Relaxed structures: CaGa4

In CaGa4, one Ca atom in 9 was replaced by Na, Sr or La. All runs used one cell of 45 atoms, in which the atoms and the lattice relaxed.

CaGa4 (I4/mmm), relaxed in HSE06:
{"group": "I4/mmm", "cell": {"a": 4.348, "c": 10.752}, "sites": [["Ca", "2a", 0, 0, 0], ["Ga", "4d", 0, 0.5, 0.25], ["Ga", "4e", 0, 0, 0.3853]]}

Na substituting for Ca in CaGa4 (I4/mmm), 1 in 9, relaxed in r2SCAN:
{"group": "I4/mmm", "cell": {"a": 12.92, "c": 10.7}, "sites": [["Ca", "8h", 0.1666, 0.1666, 0.5], ["Ca", "8i", 0, 0.3325, 0], ["Ga", "4d", 0, 0.5, 0.25], ["Ga", "4e", 0, 0, 0.3855], ["Ga", "16k", 0.1671, 0.3329, 0.25], ["Ga", "16m", 0.1658, 0.1658, 0.1145], ["Ga", "16n", 0, 0.1668, 0.25], ["Ga", "16n", 0, 0.3334, 0.3854], ["Na", "2a", 0, 0, 0]]}

Na substituting for Ca in CaGa4 (I4/mmm), 1 in 9, relaxed in PBEsol:
{"group": "I4/mmm", "cell": {"a": 12.873, "c": 10.663}, "sites": [["Ca", "8h", 0.1665, 0.1665, 0.5], ["Ca", "8i", 0, 0.3326, 0], ["Ga", "4d", 0, 0.5, 0.25], ["Ga", "4e", 0, 0, 0.3856], ["Ga", "16k", 0.167, 0.333, 0.25], ["Ga", "16m", 0.1659, 0.1659, 0.1144], ["Ga", "16n", 0, 0.1671, 0.2503], ["Ga", "16n", 0, 0.3335, 0.3857], ["Na", "2a", 0, 0, 0]]}

Na substituting for Ca in CaGa4 (I4/mmm), 1 in 9, relaxed in HSE06:
{"group": "I4/mmm", "cell": {"a": 13.012, "c": 10.805}, "sites": [["Ca", "8h", 0.1665, 0.1665, 0.5], ["Ca", "8i", 0, 0.3324, 0], ["Ga", "4d", 0, 0.5, 0.25], ["Ga", "4e", 0, 0, 0.3856], ["Ga", "16k", 0.1671, 0.3329, 0.25], ["Ga", "16m", 0.1658, 0.1658, 0.1143], ["Ga", "16n", 0, 0.1668, 0.25], ["Ga", "16n", 0, 0.3333, 0.3856], ["Na", "2a", 0, 0, 0]]}

Sr substituting for Ca in CaGa4 (I4/mmm), 1 in 9, relaxed in r2SCAN:
{"group": "I4/mmm", "cell": {"a": 12.993, "c": 10.654}, "sites": [["Ca", "8h", 0.1662, 0.1662, 0.5], ["Ca", "8i", 0, 0.3332, 0], ["Ga", "4d", 0, 0.5, 0.25], ["Ga", "4e", 0, 0, 0.3843], ["Ga", "16k", 0.1663, 0.3337, 0.25], ["Ga", "16m", 0.168, 0.168, 0.1154], ["Ga", "16n", 0, 0.1679, 0.2503], ["Ga", "16n", 0, 0.3338, 0.3851], ["Sr", "2a", 0, 0, 0]]}

Sr substituting for Ca in CaGa4 (I4/mmm), 1 in 9, relaxed in PBEsol:
{"group": "I4/mmm", "cell": {"a": 12.937, "c": 10.611}, "sites": [["Ca", "8h", 0.1663, 0.1663, 0.5], ["Ca", "8i", 0, 0.3333, 0], ["Ga", "4d", 0, 0.5, 0.25], ["Ga", "4e", 0, 0, 0.3845], ["Ga", "16k", 0.1664, 0.3336, 0.25], ["Ga", "16m", 0.1678, 0.1678, 0.1152], ["Ga", "16n", 0, 0.1677, 0.2502], ["Ga", "16n", 0, 0.3337, 0.3853], ["Sr", "2a", 0, 0, 0]]}

Sr substituting for Ca in CaGa4 (I4/mmm), 1 in 9, relaxed in HSE06:
{"group": "I4/mmm", "cell": {"a": 13.081, "c": 10.755}, "sites": [["Ca", "8h", 0.1662, 0.1662, 0.5], ["Ca", "8i", 0, 0.3333, 0], ["Ga", "4d", 0, 0.5, 0.25], ["Ga", "4e", 0, 0, 0.3845], ["Ga", "16k", 0.1664, 0.3336, 0.25], ["Ga", "16m", 0.1679, 0.1679, 0.1152], ["Ga", "16n", 0, 0.1678, 0.2502], ["Ga", "16n", 0, 0.3337, 0.3853], ["Sr", "2a", 0, 0, 0]]}

La substituting for Ca in CaGa4 (I4/mmm), 1 in 9, relaxed in r2SCAN (doubtful: two programs disagree under PBEsol):
{"group": "I4/mmm", "cell": {"a": 13.007, "c": 10.6}, "sites": [["Ca", "8h", 0.1663, 0.1663, 0.5], ["Ca", "8i", 0, 0.3339, 0], ["Ga", "4d", 0, 0.5, 0.25], ["Ga", "4e", 0, 0, 0.3838], ["Ga", "16k", 0.1664, 0.3336, 0.25], ["Ga", "16m", 0.1679, 0.1679, 0.1154], ["Ga", "16n", 0, 0.1671, 0.2496], ["Ga", "16n", 0, 0.3333, 0.3846], ["La", "2a", 0, 0, 0]]}

La substituting for Ca in CaGa4 (I4/mmm), 1 in 9, relaxed in PBEsol (doubtful: two programs disagree under PBEsol):
{"group": "I4/mmm", "cell": {"a": 12.934, "c": 10.567}, "sites": [["Ca", "8h", 0.1664, 0.1664, 0.5], ["Ca", "8i", 0, 0.3337, 0], ["Ga", "4d", 0, 0.5, 0.25], ["Ga", "4e", 0, 0, 0.3842], ["Ga", "16k", 0.1665, 0.3335, 0.25], ["Ga", "16m", 0.1676, 0.1676, 0.1151], ["Ga", "16n", 0, 0.1667, 0.2493], ["Ga", "16n", 0, 0.3331, 0.3847], ["La", "2a", 0, 0, 0]]}

La substituting for Ca in CaGa4 (I4/mmm), 1 in 9, relaxed in HSE06:
{"group": "I4/mmm", "cell": {"a": 13.087, "c": 10.695}, "sites": [["Ca", "8h", 0.1664, 0.1664, 0.5], ["Ca", "8i", 0, 0.3337, 0], ["Ga", "4d", 0, 0.5, 0.25], ["Ga", "4e", 0, 0, 0.3843], ["Ga", "16k", 0.1664, 0.3336, 0.25], ["Ga", "16m", 0.1677, 0.1677, 0.1151], ["Ga", "16n", 0, 0.1668, 0.2495], ["Ga", "16n", 0, 0.3332, 0.3848], ["La", "2a", 0, 0, 0]]}
